MnVOF5 (P31)

The starting structure is that of V2OF5 (P31), with the V on one of its sites replaced by Mn.

VASP relaxed the atoms and the lattice in PBE+U, with PBE PAW potentials (O, F, V_pv, Mn_pv), a 520 eV cutoff, Gaussian smearing of 0.05 eV, U = 3.25 eV on V d, U = 3.9 eV on Mn d and 5×5×2 k-points along the computed cell's own vectors. r2SCAN was run once at that geometry, with no U, from the same starting spins. The spins are collinear and spin–orbit coupling is left out, so no moment has an orbital part. An atom's moment is the part within a sphere round it, so the atoms' moments needn't add up to the cell's. In a test, such moments on V to Ni lay typically 0.2 to 0.4 μB from measured ordered moments. In a test, a search of spin orders like the one below ended with antiparallel spins for three in four known antiferromagnets, and with parallel ones for seven in eight ferromagnets.

Computing times, on virtual CPUs of a shared server
Method | k-points | Work | Runs | Total CPU time
PBE+U (VASP) | 5×5×2 | 1 cell of 24 atoms, relaxed | 3 | 4.1 h
r2SCAN (VASP) | 5×5×2 | 1 cell of 24 atoms, fixed geometry | 1 | 2 h
A total includes any relaxation, mostly from another method's geometry, and further runs for band edges, spin states, other properties or references, whose cells and meshes can differ.

The PBE+U formation energy is against the pure elements, each relaxed by the same method but with no U on V or Mn. It includes the fitted corrections of Wang et al. (2021) that the Materials Project uses: −0.687 eV for each O, −0.462 eV for each F, −1.700 eV for each V and −1.668 eV for each Mn. In a test on known compounds, such values lay typically 0.05 eV per atom from measured enthalpies, and over 0.18 in one case of ten. It doesn't show whether the crystal is stable against other compounds.

Property | Method and value
Net spin moment of the 24-atom cell | PBE+U gives 15.00 μB, r2SCAN gives 15.00 μB
Formation energy | PBE+U gives −2.851 eV/atom
Volume | PBE+U gives 14.84 Å³ per atom

In PBE+U the state given has parallel spins, and a gap at the computed k-points. Its spins started with sizes of 3 μB on V and 5 μB on Mn. The crystal was first relaxed from a start with parallel spins, and one other pattern of signs was then tried at that geometry. The first state is the one given. The other had antiparallel spins that don't cancel, with a net moment of 4.99 μB for this cell, and lay within 1 meV per atom of Mn of it, above or below. So small a difference leaves the true order open. The relaxation kept the symmetry of the atoms and their starting spins. Any distortions of under 0.02 Å were then averaged out.

The crystal is trigonal (P31). Its 24-atom cell in JSON:
{"lattice_angstrom": [[5.4638, 0.0, 0.0], [-2.7319, 4.7318, 0.0], [0.0, 0.0, 13.7758]], "species": ["O", "O", "O", "F", "F", "F", "F", "F", "F", "F", "F", "F", "F", "F", "F", "F", "F", "F", "V", "V", "V", "Mn", "Mn", "Mn"], "fractional": [[0.543, 0.247, 0.7584], [0.704, 0.457, 0.4251], [0.753, 0.296, 0.0917], [0.4397, 0.0691, 0.2469], [0.6294, 0.5603, 0.9136], [0.9309, 0.3706, 0.5802], [0.4087, 0.6442, 0.7562], [0.0095, 0.1048, 0.7572], [0.0953, 0.9905, 0.4239], [0.3558, 0.7645, 0.0895], [0.2355, 0.5913, 0.4228], [0.8952, 0.9047, 0.0905], [0.2375, 0.0259, 0.9145], [0.3193, 0.9022, 0.5753], [0.9741, 0.2116, 0.2478], [0.5829, 0.6807, 0.242], [0.0978, 0.4171, 0.9087], [0.7884, 0.7625, 0.5811], [0.3439, 0.3246, 0.8267], [0.6754, 0.0193, 0.1601], [0.9807, 0.6561, 0.4934], [0.655, 0.0045, 0.6647], [0.9955, 0.6505, 0.998], [0.3495, 0.345, 0.3314]]}

Spin moments in μB, in the same order of atoms:
PBE+U: −0.06 −0.06 −0.06 0.01 0.01 0.01 0.01 0.01 0.01 0.01 0.01 0.01 0.01 0.02 0.01 0.02 0.02 0.01 0.21 0.21 0.21 4.63 4.63 4.63
r2SCAN: −0.06 −0.06 −0.06 0.01 0.01 0.01 0.01 0.01 0.01 0.01 0.01 0.01 0.01 0.03 0.01 0.03 0.03 0.01 0.29 0.29 0.29 4.51 4.51 4.51